Relaxed structures: MgZr6Sn

One point defect at a time was put into MgZr6Sn: Zr vacancy (site 1 of 2); Zr vacancy (site 2 of 2); Sn interstitial. The perfect cell has 24 atoms. Its lattice was held, and the atoms relaxed.

A neutral Zr vacancy (site 1 of 2) in MgZr6Sn (P-6m2), 24-atom cell, relaxed in r2SCAN:
23
Lattice="-6.33 0 5.1669 3.165 -5.4819 5.1669 3.165 5.4819 5.1669" pbc="T T T"
Zr 1.551 0.938 2.541
Zr 0.003 -1.806 2.606
Zr 1.587 2.737 5.119
Zr 1.734 -2.781 5.173
Zr -1.577 -2.743 5.214
Zr -3.116 -0.01 5.157
Mg 0.056 -0.032 5.167
Zr -1.549 2.703 5.177
Mg 3.133 5.454 5.166
Sn -3.176 -1.811 7.741
Zr -1.6 0.935 7.745
Zr 1.565 0.9 7.728
Zr 1.555 -4.564 7.755
Zr -1.646 -4.55 7.81
Zr -0.037 -1.812 7.793
Sn 3.146 -1.826 7.759
Zr 4.712 0.934 7.75
Sn -0.011 3.661 7.75
Zr -3.055 -0.112 10.327
Mg 0.008 0.041 10.334
Zr 3.11 -0.044 10.345
Zr -1.572 2.81 10.322
Zr -0.048 -1.782 12.857

A neutral Zr vacancy (site 1 of 2) in MgZr6Sn (P-6m2), 24-atom cell, relaxed in PBEsol:
23
Lattice="-6.2429 0 5.1174 3.1215 -5.4065 5.1174 3.1215 5.4065 5.1174" pbc="T T T"
Zr 1.539 0.922 2.523
Zr 0.002 -1.785 2.58
Zr 1.696 -2.731 5.123
Zr -3.081 -0.006 5.106
Mg 0.051 -0.03 5.117
Zr -1.535 2.671 5.129
Zr 1.573 2.693 5.075
Mg 3.099 5.393 5.118
Zr -1.546 -2.709 5.16
Zr -1.615 -4.492 7.727
Zr 1.528 -4.493 7.686
Sn -3.128 -1.791 7.667
Zr -0.029 -1.794 7.712
Sn 3.109 -1.802 7.686
Zr -1.588 0.923 7.666
Zr 1.547 0.891 7.655
Zr 4.636 0.928 7.676
Sn -0.009 3.609 7.676
Zr -3.03 -0.104 10.229
Mg 0 0.026 10.234
Zr 3.079 -0.036 10.246
Zr -1.551 2.758 10.223
Zr -0.038 -1.762 12.743

A neutral Zr vacancy (site 2 of 2) in MgZr6Sn (P-6m2), 24-atom cell, relaxed in r2SCAN:
23
Lattice="-6.33 0 5.1669 3.165 -5.4819 5.1669 3.165 5.4819 5.1669" pbc="T T T"
Zr -0.104 -1.743 2.593
Zr 1.458 0.962 2.574
Zr -3.136 -0.036 5.132
Zr -1.487 2.718 5.106
Zr 1.628 -2.748 5.202
Mg 0.017 -0.029 5.217
Zr 1.595 2.734 5.167
Zr -1.578 -4.514 7.742
Zr -1.62 0.91 7.711
Sn -0.011 3.625 7.748
Zr -0.045 -1.859 7.758
Sn -3.231 -1.789 7.75
Sn 3.185 -1.803 7.753
Zr 1.587 0.883 7.77
Zr 4.732 0.948 7.79
Zr -1.576 -2.716 10.318
Zr -3.168 -0.042 10.323
Mg 0.022 -0.013 10.334
Zr 1.564 2.723 10.35
Zr -1.547 2.764 10.344
Zr 3.233 -0.071 10.394
Zr 0.029 -1.816 12.898
Mg 0.034 0 15.45

A neutral Zr vacancy (site 2 of 2) in MgZr6Sn (P-6m2), 24-atom cell, relaxed in PBEsol:
23
Lattice="-6.2429 0 5.1174 3.1215 -5.4065 5.1174 3.1215 5.4065 5.1174" pbc="T T T"
Zr -0.088 -1.727 2.567
Zr 1.452 0.94 2.551
Zr -3.094 -0.03 5.08
Zr -1.474 2.686 5.06
Zr 1.581 2.692 5.117
Zr 1.6 -2.712 5.155
Mg 0.012 -0.023 5.156
Zr -1.61 0.901 7.638
Zr -1.551 -4.453 7.669
Sn -3.184 -1.766 7.676
Zr -0.04 -1.837 7.683
Sn 3.137 -1.783 7.679
Zr 1.568 0.88 7.695
Zr 4.658 0.944 7.714
Sn -0.008 3.581 7.673
Zr -1.549 -2.685 10.218
Zr -3.121 -0.038 10.226
Mg 0.02 -0.012 10.235
Zr -1.527 2.722 10.243
Zr 3.18 -0.066 10.293
Zr 1.551 2.684 10.251
Zr 0.022 -1.798 12.775
Mg 0.026 0.001 15.313

A neutral Sn interstitial in MgZr6Sn (P-6m2), 24-atom cell, relaxed in r2SCAN:
25
Lattice="-6.33 0 5.1669 3.165 -5.4819 5.1669 3.165 5.4819 5.1669" pbc="T T T"
Mg -0.017 -0.064 0.189
Zr 1.339 0.94 2.606
Zr 1.933 -2.741 5.047
Mg -0.139 0.06 5.034
Zr 2.9 0.143 5.05
Zr -3.154 -0.131 5.192
Zr 1.114 2.904 5.341
Zr -0.037 -1.704 7.405
Zr -1.692 1.232 7.372
Zr 1.267 -4.716 7.475
Sn 3.145 -1.749 7.604
Sn -3.189 -1.702 7.729
Zr 1.648 0.902 7.701
Zr 3.12 3.504 7.962
Sn 0.074 3.515 8.114
Zr -3.384 3.569 8.144
Zr -1.652 -4.305 8.348
Zr 1.412 -2.844 9.711
Sn -0.381 0.079 9.728
Zr 3.486 0.368 9.84
Zr -1.819 2.742 10.369
Zr -1.364 -2.546 10.604
Zr 1.391 2.411 10.586
Mg 1.55 -0.713 11.491
Zr -1.221 0.845 12.533

A neutral Sn interstitial in MgZr6Sn (P-6m2), 24-atom cell, relaxed in PBEsol:
25
Lattice="-6.2429 0 5.1174 3.1215 -5.4065 5.1174 3.1215 5.4065 5.1174" pbc="T T T"
Mg -0.001 -0.042 0.165
Zr 1.331 0.923 2.602
Zr 1.873 -2.69 4.982
Mg -0.149 0.029 4.988
Zr 2.869 0.142 5.013
Zr -3.14 -0.123 5.152
Zr 1.098 2.866 5.294
Zr -0.019 -1.69 7.349
Zr -1.681 1.218 7.299
Zr 1.282 -4.633 7.392
Sn 3.076 -1.736 7.535
Zr 1.632 0.906 7.626
Sn -3.121 -1.671 7.665
Zr 3.101 3.466 7.847
Sn 0.088 3.478 8.041
Zr -3.361 3.514 8.071
Zr -1.588 -4.238 8.24
Zr 1.37 -2.821 9.632
Sn -0.377 0.086 9.633
Zr 3.426 0.34 9.751
Zr -1.788 2.699 10.266
Zr -1.373 -2.516 10.503
Zr 1.392 2.383 10.487
Mg 1.516 -0.725 11.39
Zr -1.214 0.835 12.421
